Relaxed structures: Zn2SSe

In Zn2SSe, one S atom in 6 (site 3 of 3) was replaced by F, P or Br. All runs used one cell of 24 atoms, in which the atoms and the lattice relaxed.

Zn2SSe (Pm), relaxed in r2SCAN+D3(BJ) (our DFT code):
{"group": "Pm", "cell": {"a": 6.734, "b": 3.888, "c": 9.516, "beta": 90.07}, "sites": [["S", "1a", 0.6657, 0, 0.0826], ["S", "1b", 0.504, 0.5, 0.7542], ["S", "1b", 0.8284, 0.5, 0.4117], ["Se", "1a", 0.3381, 0, 0.4216], ["Se", "1a", 0.9967, 0, 0.7457], ["Se", "1b", 0.1681, 0.5, 0.0841], ["Zn", "1a", 0.3445, 0, 0.6767], ["Zn", "1a", 0.6744, 0, 0.3273], ["Zn", "1a", 0.9894, 0, 0.0003], ["Zn", "1b", 0.1579, 0.5, 0.3395], ["Zn", "1b", 0.5109, 0.5, 0.9996], ["Zn", "1b", 0.822, 0.5, 0.6568]]}

Zn2SSe (Pm), relaxed in rev-vdW-DF2 (CP2K):
{"group": "Pm", "cell": {"a": 6.835, "b": 3.948, "c": 9.654, "beta": 90.08}, "sites": [["S", "1a", 0.5041, 0, 0.7542], ["S", "1a", 0.8276, 0, 0.4107], ["S", "1b", 0.6663, 0.5, 0.0829], ["Se", "1a", 0.1697, 0, 0.0834], ["Se", "1b", 0.3373, 0.5, 0.4223], ["Se", "1b", 0.9955, 0.5, 0.7454], ["Zn", "1a", 0.157, 0, 0.3391], ["Zn", "1a", 0.5141, 0, 0.9992], ["Zn", "1a", 0.8208, 0, 0.6554], ["Zn", "1b", 0.3446, 0.5, 0.6784], ["Zn", "1b", 0.6735, 0.5, 0.3279], ["Zn", "1b", 0.9895, 0.5, 0.0011]]}

F substituting for S (site 3 of 3) in Zn2SSe (Pm), 1 in 6, relaxed in r2SCAN (our DFT code):
24
Lattice="0 7.8166 0 -6.7319 3.9083 -0.0061 0.0087 -3.9083 9.5242" pbc="T T T"
Zn -0.059 7.817 0.003
S -3.334 1.963 2.322
S -3.334 5.853 2.322
Se -0.027 0 2.434
Se -0.054 3.908 2.411
Zn -4.41 3.908 3.073
Zn -4.418 7.817 3.059
Zn -1.201 1.949 3.292
Zn -1.201 5.868 3.292
Se -4.449 3.908 5.507
Se -4.427 7.817 5.529
S -1.153 1.942 5.639
S -1.153 5.874 5.639
Zn -5.652 1.95 6.294
Zn -5.652 5.866 6.294
Zn -2.182 3.908 6.409
Zn -2.181 0 6.491
F -2.168 0 8.594
Se -5.602 1.965 8.728
S -2.232 3.908 8.734
Se -5.602 5.851 8.728
Zn -3.265 -1.937 9.498
Zn -0.179 0 9.482
Zn -3.265 1.937 9.498

F substituting for S (site 3 of 3) in Zn2SSe (Pm), 1 in 6, relaxed in PBEsol (our DFT code):
24
Lattice="0 7.7688 0 -6.6923 3.8844 -0.0084 0.0119 -3.8844 9.4664" pbc="T T T"
Zn -0.059 7.769 0
S -3.308 1.952 2.302
S -3.308 5.817 2.302
Se -0.023 0 2.418
Se -0.05 3.884 2.401
Zn -4.377 3.884 3.048
Zn -4.384 7.769 3.029
Zn -1.192 1.935 3.275
Zn -1.192 5.834 3.275
Se -4.419 3.884 5.468
Se -4.4 7.769 5.486
S -1.147 1.928 5.607
S -1.147 5.841 5.607
Zn -5.619 1.939 6.25
Zn -5.619 5.83 6.25
Zn -2.165 3.884 6.367
Zn -2.171 0 6.456
F -2.195 0 8.582
Se -5.562 1.954 8.671
S -2.214 3.884 8.678
Se -5.562 5.815 8.671
Zn -3.236 -1.922 9.435
Zn -0.171 0 9.429
Zn -3.236 1.922 9.435

F substituting for S (site 3 of 3) in Zn2SSe (Pm), 1 in 6, relaxed in r2SCAN+D3(BJ) (our DFT code):
24
Lattice="0 7.7705 0 -6.6931 3.8852 -0.0122 0.0172 -3.8852 9.4665" pbc="T T T"
Zn -0.058 7.77 0.001
S -3.307 1.954 2.296
S -3.307 5.816 2.296
Se -0.023 0 2.42
Se -0.049 3.885 2.402
Zn -4.379 3.885 3.045
Zn -4.383 7.77 3.022
Zn -1.192 1.936 3.276
Zn -1.192 5.835 3.276
Se -4.415 3.885 5.466
Se -4.397 7.77 5.482
S -1.144 1.927 5.61
S -1.144 5.844 5.61
Zn -5.614 1.939 6.249
Zn -5.614 5.831 6.249
Zn -2.163 3.885 6.371
Zn -2.173 0 6.46
F -2.208 0 8.579
Se -5.554 1.954 8.671
S -2.212 3.885 8.681
Se -5.554 5.816 8.671
Zn -3.222 -1.906 9.425
Zn -0.166 0 9.429
Zn -3.222 1.906 9.425

F substituting for S (site 3 of 3) in Zn2SSe (Pm), 1 in 6, relaxed in HSE06 (our DFT code):
24
Lattice="0 7.8754 0 -6.7822 3.9377 0.0122 -0.0172 -3.9377 9.6155" pbc="T T T"
Zn -3.33 1.95 0.021
Zn -3.33 5.925 0.021
Zn -0.066 7.875 0.017
S -3.378 1.972 2.382
Se -0.06 3.938 2.414
S -3.378 5.903 2.382
Se -0.039 0 2.462
Zn -4.46 3.938 3.13
Zn -4.474 7.875 3.134
Zn -1.212 1.973 3.315
Zn -1.212 5.903 3.315
Se -4.506 3.938 5.584
Se -4.481 7.875 5.612
S -1.171 1.97 5.679
S -1.171 5.906 5.679
Zn -5.711 1.964 6.38
Zn -5.711 5.912 6.38
Zn -2.192 0 6.516
Zn -2.22 3.938 6.476
F -2.081 0 8.562
Se -5.679 1.974 8.832
S -2.28 3.938 8.83
Se -5.679 5.901 8.832
Zn -0.207 0 9.554

F substituting for S (site 3 of 3) in Zn2SSe (Pm), 1 in 6, relaxed in rev-vdW-DF2 (CP2K):
24
Lattice="0 7.8982 0 -6.8026 3.9491 -0.0115 0.0163 -3.9491 9.6107" pbc="T T T"
S -3.348 1.983 2.334
S -3.348 5.916 2.334
Se -0.042 3.949 2.449
Se -0.007 0 2.458
Zn -4.423 3.949 3.078
Zn -4.44 7.898 3.07
Zn -1.204 1.961 3.326
Zn -1.204 5.937 3.326
Se -4.492 3.949 5.545
Se -4.476 7.898 5.569
S -1.167 1.959 5.697
S -1.167 5.939 5.697
Zn -5.716 1.974 6.344
Zn -5.716 5.924 6.344
Zn -2.211 0 6.543
Zn -2.205 3.949 6.457
F -2.257 0 8.729
Se -5.654 1.985 8.805
S -2.254 3.949 8.809
Se -5.654 5.913 8.805
Zn -3.284 -1.942 9.571
Zn -0.174 0 9.577
Zn -3.284 1.942 9.571
Zn -0.056 3.949 9.608

P substituting for S (site 3 of 3) in Zn2SSe (Pm), 1 in 6, relaxed in r2SCAN (our DFT code):
24
Lattice="0 7.8269 0 -6.7269 3.9135 -0.005 0.0069 -3.9135 9.6254" pbc="T T T"
Zn -3.242 1.986 0.017
Zn -0.103 3.913 0.012
Zn -3.242 5.841 0.017
Se -0.023 0 2.429
S -3.348 1.947 2.374
Se -0.017 3.913 2.441
S -3.348 5.88 2.374
Zn -4.405 3.913 3.116
Zn -4.403 7.827 3.133
Zn -1.195 1.957 3.297
Zn -1.195 5.87 3.297
S -1.153 1.962 5.634
Se -4.456 3.913 5.564
S -1.153 5.865 5.634
Se -4.458 7.827 5.562
Zn -5.667 1.955 6.357
Zn -5.667 5.872 6.357
Zn -2.174 0 6.505
Zn -2.18 3.913 6.474
P -2.262 0 8.799
Se -5.587 1.964 8.81
S -2.253 3.913 8.826
Se -5.587 5.863 8.81
Zn -0.069 3.913 9.613

P substituting for S (site 3 of 3) in Zn2SSe (Pm), 1 in 6, relaxed in PBEsol (our DFT code):
24
Lattice="0 7.7797 0 -6.6845 3.8898 -0.0034 0.0046 -3.8898 9.5714" pbc="T T T"
Zn -3.22 1.972 0.019
Zn -0.105 3.89 0.013
Zn -3.22 5.808 0.019
Se -0.024 0 2.415
S -3.326 1.935 2.359
Se -0.016 3.89 2.428
S -3.326 5.845 2.359
Zn -4.375 3.89 3.097
Zn -4.373 7.78 3.118
Zn -1.189 1.946 3.282
Zn -1.189 5.834 3.282
Se -4.43 3.89 5.532
Se -4.428 7.78 5.534
S -1.15 1.951 5.603
S -1.15 5.829 5.603
Zn -5.635 1.943 6.324
Zn -5.635 5.836 6.324
Zn -2.168 3.89 6.442
Zn -2.156 0 6.466
P -2.253 0 8.747
Se -5.552 1.953 8.762
S -2.244 3.89 8.777
Se -5.552 5.827 8.762
Zn -0.072 3.89 9.556

P substituting for S (site 3 of 3) in Zn2SSe (Pm), 1 in 6, relaxed in r2SCAN+D3(BJ) (our DFT code):
24
Lattice="0 7.7853 0 -6.6865 3.8927 -0.0062 0.0086 -3.8927 9.5777" pbc="T T T"
Zn -3.222 1.974 0.017
Zn -0.104 3.893 0.013
Zn -3.222 5.811 0.017
Se -0.023 0 2.417
S -3.327 1.936 2.36
Se -0.017 3.893 2.429
S -3.327 5.849 2.36
Zn -4.376 3.893 3.098
Zn -4.376 7.785 3.117
Zn -1.188 1.947 3.283
Zn -1.188 5.839 3.283
Se -4.428 3.893 5.534
Se -4.429 7.785 5.533
S -1.146 1.952 5.606
S -1.146 5.833 5.606
Zn -5.632 1.945 6.325
Zn -5.632 5.84 6.325
Zn -2.166 3.893 6.444
Zn -2.158 0 6.47
P -2.249 0 8.752
Se -5.551 1.954 8.766
S -2.24 3.893 8.782
Se -5.551 5.831 8.766
Zn -0.066 3.893 9.566

P substituting for S (site 3 of 3) in Zn2SSe (Pm), 1 in 6, relaxed in HSE06 (our DFT code):
24
Lattice="0 7.8662 0 -6.7617 3.9331 -0.0098 0.0137 -3.9331 9.7216" pbc="T T T"
Zn -3.262 1.986 0.033
Zn -0.097 3.933 0.032
Zn -3.262 5.88 0.033
S -3.361 1.957 2.399
S -3.361 5.909 2.399
Se -0.02 0 2.45
Se -0.015 3.933 2.465
Zn -4.428 3.933 3.15
Zn -4.428 7.866 3.169
Zn -1.195 1.966 3.332
Zn -1.195 5.9 3.332
Se -4.476 3.933 5.615
Se -4.48 7.866 5.611
S -1.154 1.974 5.684
S -1.154 5.892 5.684
Zn -5.693 1.965 6.41
Zn -5.693 5.902 6.41
Zn -2.19 3.933 6.532
Zn -2.186 0 6.555
P -2.267 0 8.869
Se -5.609 1.97 8.886
S -2.254 3.933 8.908
Se -5.609 5.896 8.886
Zn -0.062 3.933 9.716

P substituting for S (site 3 of 3) in Zn2SSe (Pm), 1 in 6, relaxed in rev-vdW-DF2 (CP2K):
24
Lattice="0 7.9032 0 -6.7925 3.9516 -0.0045 0.0061 -3.9516 9.7151" pbc="T T T"
Zn -3.242 2.002 0.029
Zn -0.099 3.952 0.012
Zn -3.242 5.901 0.029
Se -0.042 0 2.443
S -3.38 1.967 2.399
S -3.38 5.936 2.399
Se -0.022 3.952 2.472
Zn -4.467 3.952 3.119
Zn -4.443 7.903 3.153
Zn -1.215 1.977 3.345
Zn -1.215 5.926 3.345
Se -4.51 3.952 5.601
Se -4.506 7.903 5.612
S -1.173 1.979 5.697
S -1.173 5.924 5.697
Zn -5.732 1.975 6.417
Zn -5.732 5.928 6.417
Zn -2.215 3.952 6.522
Zn -2.205 0 6.571
P -2.278 0 8.884
Se -5.623 1.986 8.896
S -2.271 3.952 8.899
Se -5.623 5.917 8.896
Zn -0.066 3.952 9.68

Br substituting for S (site 3 of 3) in Zn2SSe (Pm), 1 in 6, relaxed in r2SCAN (our DFT code):
24
Lattice="0 7.9413 0 -6.8465 3.9706 0.0032 -0.0045 -3.9706 9.6857" pbc="T T T"
Zn -0.074 7.941 0.045
Zn -3.48 6.189 0.123
Zn -6.688 7.941 0.079
Zn -3.48 9.694 0.123
S -3.408 1.977 2.431
S -3.408 5.964 2.431
Se -0.018 0 2.477
Se -0.024 3.971 2.478
Zn -4.486 3.971 3.153
Zn -4.499 7.941 3.163
Zn -1.212 1.983 3.303
Zn -1.212 5.958 3.303
Se -4.532 3.971 5.619
Se -4.569 7.941 5.619
S -1.155 2.01 5.668
S -1.155 5.931 5.668
Zn -2.207 0 6.171
Zn -5.762 2.006 6.384
Zn -5.762 5.936 6.384
Zn -2.228 3.971 6.49
Br -2.303 0 8.875
Se -5.715 1.96 8.859
S -2.27 3.971 8.874
Se -5.715 5.981 8.859

Br substituting for S (site 3 of 3) in Zn2SSe (Pm), 1 in 6, relaxed in PBEsol (our DFT code):
24
Lattice="0 7.8869 0 -6.8083 3.9434 0.002 -0.0029 -3.9434 9.6252" pbc="T T T"
Zn -0.076 7.887 0.05
Zn -3.454 6.137 0.116
Zn -6.66 7.887 0.074
Zn -3.454 9.637 0.116
S -3.386 1.964 2.414
S -3.386 5.923 2.414
Se -0.017 0 2.468
Se -0.023 3.943 2.466
Zn -4.459 3.943 3.127
Zn -4.471 7.887 3.138
Zn -1.207 1.97 3.286
Zn -1.207 5.917 3.286
S -1.149 1.998 5.637
Se -4.503 3.943 5.578
S -1.149 5.889 5.637
Se -4.542 7.887 5.58
Zn -2.196 0 6.149
Zn -5.731 1.993 6.341
Zn -5.731 5.894 6.341
Zn -2.218 3.943 6.453
Br -2.29 0 8.816
Se -5.681 1.943 8.799
S -2.253 3.943 8.817
Se -5.681 5.944 8.799

Br substituting for S (site 3 of 3) in Zn2SSe (Pm), 1 in 6, relaxed in r2SCAN+D3(BJ) (our DFT code):
24
Lattice="0 7.8909 0 -6.8092 3.9454 -0.0008 0.0011 -3.9454 9.6366" pbc="T T T"
Zn -0.075 7.891 0.045
Zn -3.462 6.149 0.119
Zn -6.653 7.891 0.075
Zn -3.462 9.633 0.119
S -3.386 1.966 2.416
S -3.386 5.924 2.416
Se -0.014 0 2.466
Se -0.022 3.945 2.467
Zn -4.458 3.945 3.133
Zn -4.471 7.891 3.142
Zn -1.205 1.97 3.29
Zn -1.205 5.921 3.29
S -1.146 1.997 5.642
Se -4.501 3.945 5.585
S -1.146 5.893 5.642
Se -4.54 7.891 5.586
Zn -2.194 0 6.148
Zn -5.728 1.993 6.348
Zn -5.728 5.898 6.348
Zn -2.212 3.945 6.457
Br -2.286 0 8.826
Se -5.679 1.945 8.807
S -2.249 3.945 8.824
Se -5.679 5.946 8.807

Br substituting for S (site 3 of 3) in Zn2SSe (Pm), 1 in 6, relaxed in HSE06 (our DFT code):
24
Lattice="0 7.9739 0 -6.8959 3.9869 -0.0044 0.0063 -3.9869 9.7626" pbc="T T T"
Zn -0.072 7.974 0.032
Zn -3.527 6.245 0.131
Zn -6.73 7.974 0.074
Zn -3.527 9.703 0.131
S -3.426 1.987 2.448
S -3.426 5.987 2.448
Se -0.011 0 2.486
Se -0.017 3.987 2.496
Zn -4.519 3.987 3.176
Zn -4.532 7.974 3.179
Zn -1.213 1.992 3.327
Zn -1.213 5.982 3.327
S -1.155 2.011 5.709
Se -4.556 3.987 5.655
S -1.155 5.963 5.709
Se -4.586 7.974 5.65
Zn -2.223 0 6.268
Zn -5.795 2.01 6.425
Zn -5.795 5.964 6.425
Zn -2.237 3.987 6.53
Se -5.744 1.968 8.913
S -2.269 3.987 8.932
Se -5.744 6.006 8.913
Br -2.313 0 8.953

Br substituting for S (site 3 of 3) in Zn2SSe (Pm), 1 in 6, relaxed in rev-vdW-DF2 (CP2K):
24
Lattice="0 8.0433 0 -6.9323 4.0216 0.0046 -0.0066 -4.0216 9.7439" pbc="T T T"
Zn -0.089 8.043 0.044
Zn -3.513 6.253 0.117
Zn -6.789 8.043 0.085
Zn -3.513 9.833 0.117
Se -0.014 0 2.503
S -3.452 1.994 2.451
Se -0.029 4.022 2.513
S -3.452 6.05 2.451
Zn -4.524 4.022 3.139
Zn -4.559 8.043 3.202
Zn -1.232 2.002 3.315
Zn -1.232 6.041 3.315
Se -4.582 4.022 5.638
S -1.172 2.042 5.71
S -1.172 6.001 5.71
Se -4.619 8.043 5.679
Zn -2.214 0 6.207
Zn -5.837 2.043 6.399
Zn -5.837 6.001 6.399
Zn -2.264 4.022 6.534
Br -2.341 0 8.941
Se -5.793 1.985 8.915
S -2.307 4.022 8.935
Se -5.793 6.058 8.915
